Relaxed structures: Hf4ZrN4

One point defect at a time was put into Hf4ZrN4: N vacancy; Hf-on-Zr antisite. The perfect cell has 36 atoms. Its lattice was held, and the atoms relaxed.

A neutral N vacancy in Hf4ZrN4 (I4/m), 36-atom cell, relaxed in r2SCAN:
35
Lattice="0 -7.2 4.5072 -7.2 0 4.5072 0 -7.2 -4.5072" pbc="T T T"
Hf -2.21 -6.428 -2.25
Hf -0.779 -9.402 -2.244
Hf -1.395 -11.569 0
N -0.727 -9.41 0
Hf -2.839 -8.617 0
N -5.014 -7.957 0
Hf -4.435 -5.814 0
Hf -1.352 -4.329 0
N -0.695 -2.212 0
Zr -0.003 -0.002 0
N -4.334 -12.994 2.248
Hf -0.779 -9.402 2.244
Hf -4.963 -7.954 2.231
Zr -3.593 -3.624 2.164
N -5.807 -2.876 2.25
N -2.881 -1.413 2.239
N -1.392 -11.513 2.251
Zr -3.593 -10.824 2.343
N -5.807 -10.076 2.257
N -2.881 -8.613 2.268
Hf -2.21 -6.428 2.25
N -4.334 -5.794 2.26
Hf -6.448 -4.999 2.261
N -1.392 -4.313 2.256
N -6.498 -12.189 4.507
Hf -5.828 -10.016 4.507
Hf -2.821 -8.566 4.507
N -4.988 -7.93 4.507
Zr -7.178 -7.2 4.507
N -2.211 -6.466 4.507
Hf -4.372 -5.828 4.507
N -6.435 -4.976 4.507
Hf -5.798 -2.84 4.507
Hf -4.963 -7.954 6.784
Hf -6.448 -4.999 6.754

A neutral N vacancy in Hf4ZrN4 (I4/m), 36-atom cell, relaxed in PBEsol:
35
Lattice="0 -7.147 4.4935 -7.147 0 4.4935 0 -7.147 -4.4935" pbc="T T T"
Hf -2.201 -6.377 -2.262
Hf -0.777 -9.344 -2.237
Hf -1.371 -11.486 0
N -0.718 -9.322 0
Hf -2.816 -8.554 0
N -4.979 -7.885 0
Hf -4.408 -5.767 0
Hf -1.341 -4.295 0
N -0.699 -2.188 0
Zr -0.003 -0.006 0
N -4.296 -12.893 2.245
N -1.392 -11.438 2.25
N -5.755 -10.001 2.249
Hf -0.777 -9.344 2.237
Hf -4.923 -7.903 2.224
N -4.296 -5.746 2.249
N -1.392 -4.291 2.244
Zr -3.569 -3.593 2.182
N -5.755 -2.854 2.245
N -2.857 -1.402 2.238
Zr -3.569 -10.74 2.311
N -2.857 -8.549 2.256
Hf -2.201 -6.377 2.262
Hf -6.39 -4.951 2.256
N -6.442 -12.113 4.493
Hf -5.787 -9.937 4.493
Hf -2.803 -8.503 4.493
N -4.964 -7.87 4.493
Zr -7.114 -7.152 4.493
N -2.185 -6.423 4.493
Hf -4.344 -5.787 4.493
N -6.407 -4.959 4.493
Hf -5.765 -2.816 4.493
Hf -6.39 -4.951 6.731
Hf -4.923 -7.903 6.763

A neutral Hf-on-Zr antisite in Hf4ZrN4 (I4/m), 36-atom cell, relaxed in r2SCAN:
{"group": "I4/m", "cell": {"a": 10.182, "c": 9.014}, "sites": [["Hf", "2a", 0, 0, 0], ["Hf", "8h", 0.1003, 0.2933, 0], ["Hf", "8h", 0.1012, 0.2933, 0.5], ["Hf", "16i", 0.1003, 0.7929, 0.2503], ["N", "8h", 0.1018, 0.7996, 0], ["N", "8h", 0.1027, 0.7961, 0.5], ["N", "16i", 0.1032, 0.296, 0.25], ["Zr", "2b", 0, 0, 0.5], ["Zr", "4d", 0, 0.5, 0.25]]}

A neutral Hf-on-Zr antisite in Hf4ZrN4 (I4/m), 36-atom cell, relaxed in PBEsol:
{"group": "I4/m", "cell": {"a": 10.107, "c": 8.987}, "sites": [["Hf", "2a", 0, 0, 0], ["Hf", "8h", 0.1005, 0.2921, 0], ["Hf", "8h", 0.1013, 0.2921, 0.5], ["Hf", "16i", 0.1005, 0.792, 0.2502], ["N", "8h", 0.1012, 0.7996, 0], ["N", "8h", 0.1019, 0.7968, 0.5], ["N", "16i", 0.1023, 0.2969, 0.25], ["Zr", "2b", 0, 0, 0.5], ["Zr", "4d", 0, 0.5, 0.25]]}
